Relaxed structures: MgCd2Zn2Te5

Films of MgCd2Zn2Te5 with (010) faces were cut to different thicknesses. Each has the bulk's composition, and bare surfaces. Indices refer to the conventional cell of the ordered crystal (Imm2). On the tetragonal axes of the simpler crystal in which Mg and Zn aren't told apart, (010) is of the type {100}. The in-plane lattice was held at the bulk's, and all atoms relaxed.

The (010) surface of MgCd2Zn2Te5 (Imm2), 4.5 Å film, relaxed in PBEsol (Quantum ESPRESSO):
20
Lattice="31.7562 0 0 0 4.4477 0 0 0 15.2268" pbc="T T F"
Te 8.021 0 5.918
Te 21.302 0 6.309
Te 26.932 0 6.254
Te 1.836 0 6.419
Te 14.582 0 6.394
Mg 9.042 2.224 7.138
Zn 15.646 2.224 7.289
Cd 28.201 2.224 7.277
Cd 3.111 2.224 7.432
Zn 22.169 2.224 7.432
Zn 6.291 0 7.795
Cd 18.989 0 7.795
Cd 12.323 0 7.95
Zn 31.524 0 7.938
Mg 24.92 0 8.089
Te 17.714 2.224 8.808
Te 30.46 2.224 8.833
Te 5.424 2.224 8.917
Te 11.054 2.224 8.973
Te 23.899 2.224 9.309

The (010) surface of MgCd2Zn2Te5 (Imm2), 6.7 Å film, relaxed in PBEsol (Quantum ESPRESSO):
30
Lattice="31.7562 0 0 0 4.4477 0 0 0 17.4536" pbc="T T F"
Te 14.498 0 6.275
Te 20.739 0 6.278
Te 26.896 0 6.276
Te 1.471 0 6.376
Te 7.829 0 6.355
Mg 9.268 2.224 6.925
Cd 2.951 2.224 7.013
Zn 15.664 2.224 6.99
Zn 21.906 2.224 6.998
Cd 28.333 2.224 7.001
Zn 0.279 0 8.727
Zn 6.666 0 8.727
Cd 13.116 0 8.727
Cd 19.357 0 8.727
Mg 25.567 0 8.727
Te 5.136 2.224 8.727
Te 11.352 2.224 8.727
Te 17.592 2.224 8.727
Te 23.844 2.224 8.727
Te 30.508 2.224 8.727
Cd 2.951 2.224 10.44
Mg 9.268 2.224 10.529
Zn 15.664 2.224 10.464
Zn 21.906 2.224 10.455
Cd 28.333 2.224 10.452
Te 1.471 0 11.078
Te 7.829 0 11.098
Te 14.498 0 11.179
Te 20.739 0 11.176
Te 26.896 0 11.178

The (010) surface of MgCd2Zn2Te5 (Imm2), 8.9 Å film, relaxed in PBEsol (Quantum ESPRESSO):
40
Lattice="31.7562 0 0 0 4.4477 0 0 0 19.6803" pbc="T T F"
Te 1.427 0 6.221
Te 7.82 0 6.232
Te 26.889 0 6.177
Te 14.575 0 6.294
Te 20.822 0 6.349
Cd 2.826 2.224 7.031
Mg 9.101 2.224 7.131
Cd 28.252 2.224 7.059
Zn 15.647 2.224 7.165
Zn 21.905 2.224 7.21
Zn 0.159 0 8.493
Zn 6.48 0 8.459
Mg 25.494 0 8.547
Cd 12.977 0 8.58
Cd 19.241 0 8.647
Te 5.013 2.224 8.699
Te 30.445 2.224 8.732
Te 11.257 2.224 8.831
Te 17.526 2.224 8.949
Te 23.829 2.224 8.953
Te 1.648 0 10.732
Te 7.951 0 10.727
Te 27.135 0 10.849
Te 14.567 0 10.948
Te 20.891 0 10.981
Cd 3.363 2.224 11.033
Mg 9.615 2.224 11.133
Cd 28.855 2.224 11.1
Zn 16.037 2.224 11.187
Zn 22.358 2.224 11.222
Zn 6.027 0 12.47
Mg 24.98 0 12.549
Zn 31.525 0 12.516
Cd 12.374 0 12.621
Cd 18.705 0 12.65
Te 4.944 2.224 13.331
Te 23.698 2.224 13.448
Te 30.453 2.224 13.386
Te 11.011 2.224 13.503
Te 17.305 2.224 13.46
